Relaxed structures: Zr2I5Cl

In Zr2I5Cl, every Cl atom was replaced by F or Br. Each began in the structure of Zr2I5Cl, and the atoms and the lattice relaxed within its symmetry.

Zr2I5Cl (Amm2), relaxed in r2SCAN+D3(BJ) (our DFT code):
{"group": "Amm2", "cell": {"a": 6.488, "b": 12.785, "c": 7.23}, "sites": [["Cl", "2b", 0.5, 0, 0.7158], ["I", "2a", 0, 0, 0.3246], ["I", "4d", 0, 0.1574, 0.8201], ["I", "4e", 0.5, 0.1679, 0.1603], ["Zr", "4c", 0.2642, 0, 0.9979]]}

Zr2I5Cl (Amm2), relaxed in rVV10 (our DFT code):
{"group": "Amm2", "cell": {"a": 6.497, "b": 12.677, "c": 7.155}, "sites": [["Cl", "2b", 0.5, 0, 0.7115], ["I", "2a", 0, 0, 0.3343], ["I", "4d", 0, 0.1622, 0.8141], ["I", "4e", 0.5, 0.1704, 0.1638], ["Zr", "4c", 0.256, 0, 0.9977]]}

Zr2I5Cl (Amm2), relaxed in LDA (GPAW):
{"group": "Amm2", "cell": {"a": 6.319, "b": 12.252, "c": 7.027}, "sites": [["Cl", "2b", 0.5, 0, 0.7175], ["I", "2a", 0, 0, 0.3346], ["I", "4d", 0, 0.1624, 0.8141], ["I", "4e", 0.5, 0.1735, 0.1586], ["Zr", "4c", 0.2553, 0, 0.9998]]}

Zr2I5Cl (Amm2), relaxed in vdW-DF3-opt2 (Quantum ESPRESSO):
{"group": "Amm2", "cell": {"a": 6.428, "b": 12.671, "c": 7.161}, "sites": [["Cl", "2b", 0.5, 0, 0.7153], ["I", "2a", 0, 0, 0.3311], ["I", "4d", 0, 0.16, 0.8161], ["I", "4e", 0.5, 0.1691, 0.1608], ["Zr", "4c", 0.2566, 0, 0.9984]]}

Zr2I5Cl (Amm2), relaxed in r2SCAN+D3(BJ)-ATM (our DFT code):
{"group": "Amm2", "cell": {"a": 6.498, "b": 12.842, "c": 7.265}, "sites": [["Cl", "2b", 0.5, 0, 0.7174], ["I", "2a", 0, 0, 0.3231], ["I", "4d", 0, 0.1565, 0.8208], ["I", "4e", 0.5, 0.1673, 0.1593], ["Zr", "4c", 0.2646, 0, 0.9981]]}

Zr2I5Cl (Amm2), relaxed in HSE06+D3(BJ) (our DFT code) (doubtful: this method may have relaxed the cell to another structure than the given one):
{"group": "Amm2", "cell": {"a": 6.415, "b": 12.381, "c": 6.973}, "sites": [["Cl", "2b", 0.5, 0, 0.7138], ["I", "2a", 0, 0, 0.3364], ["I", "4d", 0, 0.1662, 0.8123], ["I", "4e", 0.5, 0.1656, 0.1673], ["Zr", "4c", 0.2387, 0, 0.9937]]}

Zr2I5F (Amm2), relaxed in rVV10 (our DFT code):
{"group": "Amm2", "cell": {"a": 6.385, "b": 12.641, "c": 7.321}, "sites": [["F", "2b", 0.5, 0, 0.2135], ["I", "2a", 0, 0, 0.6773], ["I", "4d", 0, 0.1573, 0.1997], ["I", "4e", 0.5, 0.1766, 0.8525], ["Zr", "4c", 0.2594, 0, 0.004]]}

Zr2I5F (Amm2), relaxed in vdW-DF3-opt2 (Quantum ESPRESSO):
{"group": "Amm2", "cell": {"a": 6.318, "b": 12.658, "c": 7.345}, "sites": [["F", "2b", 0.5, 0, 0.2112], ["I", "2a", 0, 0, 0.6813], ["I", "4d", 0, 0.155, 0.196], ["I", "4e", 0.5, 0.1749, 0.8559], ["Zr", "4c", 0.2603, 0, 0.0033]]}

Zr2I5F (Amm2), relaxed in HSE06+D3(BJ) (our DFT code):
{"group": "Amm2", "cell": {"a": 6.312, "b": 12.336, "c": 7.125}, "sites": [["F", "2b", 0.5, 0, 0.2218], ["I", "2a", 0, 0, 0.6778], ["I", "4d", 0, 0.158, 0.1947], ["I", "4e", 0.5, 0.1781, 0.8523], ["Zr", "4c", 0.2686, 0, 0.0048]]}

Zr2I5F (Amm2), relaxed in LDA (SIESTA):
{"group": "Amm2", "cell": {"a": 6.251, "b": 12.263, "c": 7.203}, "sites": [["F", "2b", 0.5, 0, 0.2108], ["I", "2a", 0, 0, 0.6787], ["I", "4d", 0, 0.1581, 0.1976], ["I", "4e", 0.5, 0.1786, 0.8562], ["Zr", "4c", 0.2592, 0, 0.003]]}

Zr2I5Br (Amm2), relaxed in rVV10 (our DFT code):
{"group": "Amm2", "cell": {"a": 6.529, "b": 12.681, "c": 7.159}, "sites": [["Br", "2b", 0.5, 0, 0.6881], ["I", "2a", 0, 0, 0.3365], ["I", "4d", 0, 0.1645, 0.8207], ["I", "4e", 0.5, 0.1684, 0.1672], ["Zr", "4c", 0.2524, 0, 0.9982]]}

Zr2I5Br (Amm2), relaxed in LDA (GPAW):
{"group": "Amm2", "cell": {"a": 6.346, "b": 12.305, "c": 6.986}, "sites": [["Br", "2b", 0.5, 0, 0.6906], ["I", "2a", 0, 0, 0.3375], ["I", "4d", 0, 0.1647, 0.8204], ["I", "4e", 0.5, 0.1701, 0.1646], ["Zr", "4c", 0.2526, 0, 0.9994]]}

Zr2I5Br (Amm2), relaxed in vdW-DF3-opt2 (Quantum ESPRESSO):
{"group": "Amm2", "cell": {"a": 6.46, "b": 12.667, "c": 7.16}, "sites": [["Br", "2b", 0.5, 0, 0.6919], ["I", "2a", 0, 0, 0.3328], ["I", "4d", 0, 0.1623, 0.8228], ["I", "4e", 0.5, 0.1672, 0.1646], ["Zr", "4c", 0.2541, 0, 0.9987]]}

Zr2I5Br (Amm2), relaxed in r2SCAN+D3(BJ)-ATM (our DFT code):
{"group": "Amm2", "cell": {"a": 6.546, "b": 12.835, "c": 7.259}, "sites": [["Br", "2b", 0.5, 0, 0.6943], ["I", "2a", 0, 0, 0.324], ["I", "4d", 0, 0.158, 0.8274], ["I", "4e", 0.5, 0.1659, 0.1632], ["Zr", "4c", 0.2647, 0, 0.9987]]}

Zr2I5Br (Amm2), relaxed in HSE06+D3(BJ) (our DFT code):
{"group": "Amm2", "cell": {"a": 6.481, "b": 12.345, "c": 6.971}, "sites": [["Br", "2b", 0.5, 0, 0.6822], ["I", "2a", 0, 0, 0.3319], ["I", "4d", 0, 0.1629, 0.8239], ["I", "4e", 0.5, 0.1702, 0.1698], ["Zr", "4c", 0.2672, 0, 0.9977]]}

Zr2I5Br (Amm2), held on the lattice of Zr2I5Cl, relaxed in r2SCAN+D3(BJ) (our DFT code) (doubtful: a control may not isolate what it is meant to, or may not be quite as described):
{"group": "Amm2", "cell": {"a": 6.547, "b": 12.754, "c": 7.221}, "sites": [["Br", "2b", 0.5, 0, 0.6926], ["I", "2a", 0, 0, 0.3252], ["I", "4d", 0, 0.1589, 0.8268], ["I", "4e", 0.5, 0.1667, 0.1641], ["Zr", "4c", 0.2649, 0, 0.9986]]}

Zr2I5Br (Amm2), held on the lattice of Zr2I5Cl, relaxed in rVV10 (our DFT code) (doubtful: a control may not isolate what it is meant to, or may not be quite as described):
{"group": "Amm2", "cell": {"a": 6.516, "b": 12.641, "c": 7.136}, "sites": [["Br", "2b", 0.5, 0, 0.6867], ["I", "2a", 0, 0, 0.3374], ["I", "4d", 0, 0.1651, 0.8204], ["I", "4e", 0.5, 0.1688, 0.1679], ["Zr", "4c", 0.2526, 0, 0.9981]]}

Zr2I5Br (Amm2), held on the lattice of Zr2I5Cl, relaxed in vdW-DF3-opt2 (Quantum ESPRESSO) (doubtful: a control may not isolate what it is meant to, or may not be quite as described):
{"group": "Amm2", "cell": {"a": 6.446, "b": 12.62, "c": 7.145}, "sites": [["Br", "2b", 0.5, 0, 0.6909], ["I", "2a", 0, 0, 0.3338], ["I", "4d", 0, 0.1629, 0.8223], ["I", "4e", 0.5, 0.1679, 0.165], ["Zr", "4c", 0.2543, 0, 0.9988]]}

Zr2I5Br (Amm2), held on the lattice of Zr2I5Cl, relaxed in HSE06+D3(BJ) (our DFT code) (doubtful: a control may not isolate what it is meant to, or may not be quite as described):
{"group": "Amm2", "cell": {"a": 6.448, "b": 12.366, "c": 6.952}, "sites": [["Br", "2b", 0.5, 0, 0.6811], ["I", "2a", 0, 0, 0.3335], ["I", "4d", 0, 0.1632, 0.8232], ["I", "4e", 0.5, 0.17, 0.1702], ["Zr", "4c", 0.2662, 0, 0.9977]]}

Zr2I5Br (Amm2), held on the lattice of Zr2I5Cl, relaxed in LDA (SIESTA) (doubtful: a control may not isolate what it is meant to, or may not be quite as described):
{"group": "Amm2", "cell": {"a": 6.313, "b": 12.261, "c": 6.984}, "sites": [["Br", "2b", 0.5, 0, 0.6879], ["I", "2a", 0, 0, 0.339], ["I", "4d", 0, 0.1665, 0.8198], ["I", "4e", 0.5, 0.1709, 0.1666], ["Zr", "4c", 0.252, 0, 0.9987]]}
